Relaxed structures: GaAlP2

A uniaxial stress strained GaAlP2 along [0001]. Positive strain is tensile. The atoms and the rest of the lattice relaxed, so that the only stress is the imposed one.

GaAlP2 (P3m1), -2% uniaxial strain along [0001], relaxed in PBEsol (Quantum ESPRESSO):
{"group": "P3m1", "cell": {"a": 3.863, "c": 6.206}, "sites": [["Al", "1b", "1/3", "2/3", 0.9976], ["Ga", "1c", "2/3", "1/3", 0.4993], ["P", "1b", "1/3", "2/3", 0.3765], ["P", "1c", "2/3", "1/3", 0.8767]]}

GaAlP2 (P3m1), -2% uniaxial strain along [0001], relaxed in PBE (ABINIT):
{"group": "P3m1", "cell": {"a": 3.901, "c": 6.265}, "sites": [["Al", "1b", "1/3", "2/3", 0.9976], ["Ga", "1c", "2/3", "1/3", 0.4994], ["P", "1b", "1/3", "2/3", 0.3754], ["P", "1c", "2/3", "1/3", 0.8776]]}

GaAlP2 (P3m1), -1% uniaxial strain along [0001], relaxed in PBEsol (Quantum ESPRESSO):
{"group": "P3m1", "cell": {"a": 3.855, "c": 6.27}, "sites": [["Al", "1b", "1/3", "2/3", 0.9987], ["Ga", "1c", "2/3", "1/3", 0.5002], ["P", "1b", "1/3", "2/3", 0.3756], ["P", "1c", "2/3", "1/3", 0.8755]]}

GaAlP2 (P3m1), -1% uniaxial strain along [0001], relaxed in PBE (ABINIT):
{"group": "P3m1", "cell": {"a": 3.893, "c": 6.329}, "sites": [["Al", "1b", "1/3", "2/3", 0.9986], ["Ga", "1c", "2/3", "1/3", 0.5002], ["P", "1b", "1/3", "2/3", 0.3746], ["P", "1c", "2/3", "1/3", 0.8766]]}

GaAlP2 (P3m1), +1% uniaxial strain along [0001], relaxed in PBEsol (Quantum ESPRESSO):
{"group": "P3m1", "cell": {"a": 3.84, "c": 6.396}, "sites": [["Al", "1b", "1/3", "2/3", 0.0005], ["Ga", "1c", "2/3", "1/3", 0.5018], ["P", "1b", "1/3", "2/3", 0.3741], ["P", "1c", "2/3", "1/3", 0.8735]]}

GaAlP2 (P3m1), +2% uniaxial strain along [0001], relaxed in PBEsol (Quantum ESPRESSO):
{"group": "P3m1", "cell": {"a": 3.833, "c": 6.46}, "sites": [["Al", "1b", "1/3", "2/3", 0.0013], ["Ga", "1c", "2/3", "1/3", 0.5025], ["P", "1b", "1/3", "2/3", 0.3735], ["P", "1c", "2/3", "1/3", 0.8727]]}

GaAlP2 (P3m1), +2% uniaxial strain along [0001], relaxed in PBE (ABINIT):
{"group": "P3m1", "cell": {"a": 3.873, "c": 6.521}, "sites": [["Al", "1b", "1/3", "2/3", 0.001], ["Ga", "1c", "2/3", "1/3", 0.5023], ["P", "1b", "1/3", "2/3", 0.3727], ["P", "1c", "2/3", "1/3", 0.8741]]}

GaAlP2 (P3m1), +2% uniaxial strain along [0001], other dimensions held, relaxed in PBEsol (Quantum ESPRESSO):
{"group": "P3m1", "cell": {"a": 3.847, "c": 6.46}, "sites": [["Al", "1b", "1/3", "2/3", 0.001], ["Ga", "1c", "2/3", "1/3", 0.5022], ["P", "1b", "1/3", "2/3", 0.3737], ["P", "1c", "2/3", "1/3", 0.8731]]}

GaAlP2 (P3m1), +2% uniaxial strain along [0001], other dimensions held, relaxed in PBE (ABINIT):
{"group": "P3m1", "cell": {"a": 3.886, "c": 6.521}, "sites": [["Al", "1b", "1/3", "2/3", 0.0007], ["Ga", "1c", "2/3", "1/3", 0.502], ["P", "1b", "1/3", "2/3", 0.3728], ["P", "1c", "2/3", "1/3", 0.8744]]}
